Relaxed structures: NbTe4

In NbTe4, one Nb atom in 6 was replaced by Cd or In. All runs used one cell of 30 atoms, in which the atoms and the lattice relaxed.

NbTe4 (C2/c), relaxed in r2SCAN (VASP):
{"group": "C2/c", "cell": {"a": 9.343, "b": 9.354, "c": 6.934, "beta": 90.07}, "sites": [["Nb", "4e", 0, 0, 0.75], ["Te", "8f", 0.092, 0.231, 0.0001], ["Te", "8f", 0.2307, 0.0919, 0.5001]]}

Cd substituting for Nb in NbTe4 (C2/c), 1 in 6, relaxed in PBEsol (VASP):
{"group": "C2", "cell": {"a": 16.279, "b": 9.165, "c": 11.765, "beta": 94.78}, "sites": [["Cd", "2a", 0, 0.9053, 0], ["Nb", "2b", 0, 0.4141, 0.5], ["Nb", "4c", 0.1536, 0.4177, 0.3427], ["Nb", "4c", 0.1876, 0.9218, 0.8074], ["Te", "4c", 0.0091, 0.5034, 0.7341], ["Te", "4c", 0.0174, 0.8209, 0.7479], ["Te", "4c", 0.0454, 0.1763, 0.361], ["Te", "4c", 0.0648, 0.1429, 0.8448], ["Te", "4c", 0.1096, 0.6563, 0.4786], ["Te", "4c", 0.1302, 0.6885, 0.9577], ["Te", "4c", 0.157, 0.3284, 0.1035], ["Te", "4c", 0.1648, 0.3268, 0.5742], ["Te", "4c", 0.1769, 0.0108, 0.0487], ["Te", "4c", 0.1796, 0.0097, 0.5806], ["Te", "4c", 0.204, 0.6574, 0.1978], ["Te", "4c", 0.2318, 0.6794, 0.6823]]}

Cd substituting for Nb in NbTe4 (C2/c), 1 in 6, relaxed in r2SCAN (VASP):
{"group": "C2", "cell": {"a": 16.941, "b": 9.368, "c": 11.877, "beta": 94.27}, "sites": [["Cd", "2a", 0, 0.9214, 0], ["Nb", "2b", 0, 0.4116, 0.5], ["Nb", "4c", 0.1539, 0.416, 0.3418], ["Nb", "4c", 0.187, 0.9206, 0.8098], ["Te", "4c", 0.0037, 0.5058, 0.7318], ["Te", "4c", 0.0214, 0.8174, 0.7544], ["Te", "4c", 0.0468, 0.179, 0.3601], ["Te", "4c", 0.0631, 0.1374, 0.8395], ["Te", "4c", 0.1104, 0.6471, 0.48], ["Te", "4c", 0.1244, 0.6999, 0.9664], ["Te", "4c", 0.1608, 0.3231, 0.5717], ["Te", "4c", 0.1635, 0.3263, 0.1019], ["Te", "4c", 0.1672, 0.0151, 0.0512], ["Te", "4c", 0.1828, 0.0089, 0.584], ["Te", "4c", 0.2075, 0.6523, 0.1948], ["Te", "4c", 0.23, 0.6844, 0.6819]]}

In substituting for Nb in NbTe4 (C2/c), 1 in 6, relaxed in PBEsol (VASP):
{"group": "C2", "cell": {"a": 16.397, "b": 9.193, "c": 11.704, "beta": 93.88}, "sites": [["In", "2a", 0, 0.9094, 0], ["Nb", "2b", 0, 0.4085, 0.5], ["Nb", "4c", 0.1544, 0.4167, 0.342], ["Nb", "4c", 0.1869, 0.9236, 0.8081], ["Te", "4c", 0.0072, 0.5001, 0.7337], ["Te", "4c", 0.0183, 0.8146, 0.7437], ["Te", "4c", 0.0472, 0.1738, 0.358], ["Te", "4c", 0.0647, 0.1415, 0.8464], ["Te", "4c", 0.1087, 0.6517, 0.4804], ["Te", "4c", 0.1278, 0.6954, 0.9578], ["Te", "4c", 0.1603, 0.3343, 0.1009], ["Te", "4c", 0.1634, 0.3233, 0.5737], ["Te", "4c", 0.1762, 0.0211, 0.0536], ["Te", "4c", 0.1806, 0.0073, 0.5802], ["Te", "4c", 0.2043, 0.6583, 0.1982], ["Te", "4c", 0.231, 0.6793, 0.6835]]}

In substituting for Nb in NbTe4 (C2/c), 1 in 6, relaxed in r2SCAN (VASP):
{"group": "C2", "cell": {"a": 16.848, "b": 9.385, "c": 11.885, "beta": 93.87}, "sites": [["In", "2a", 0, 0.9221, 0], ["Nb", "2b", 0, 0.4063, 0.5], ["Nb", "4c", 0.1553, 0.4151, 0.342], ["Nb", "4c", 0.1862, 0.9236, 0.8092], ["Te", "4c", 0.0034, 0.5001, 0.731], ["Te", "4c", 0.0187, 0.8076, 0.7464], ["Te", "4c", 0.0473, 0.1773, 0.3552], ["Te", "4c", 0.0646, 0.1368, 0.8468], ["Te", "4c", 0.1101, 0.6437, 0.4817], ["Te", "4c", 0.1207, 0.7054, 0.9586], ["Te", "4c", 0.1613, 0.3198, 0.5713], ["Te", "4c", 0.1646, 0.3337, 0.1009], ["Te", "4c", 0.1731, 0.0282, 0.056], ["Te", "4c", 0.1812, 0.0076, 0.5836], ["Te", "4c", 0.205, 0.6526, 0.1946], ["Te", "4c", 0.229, 0.6843, 0.6833]]}
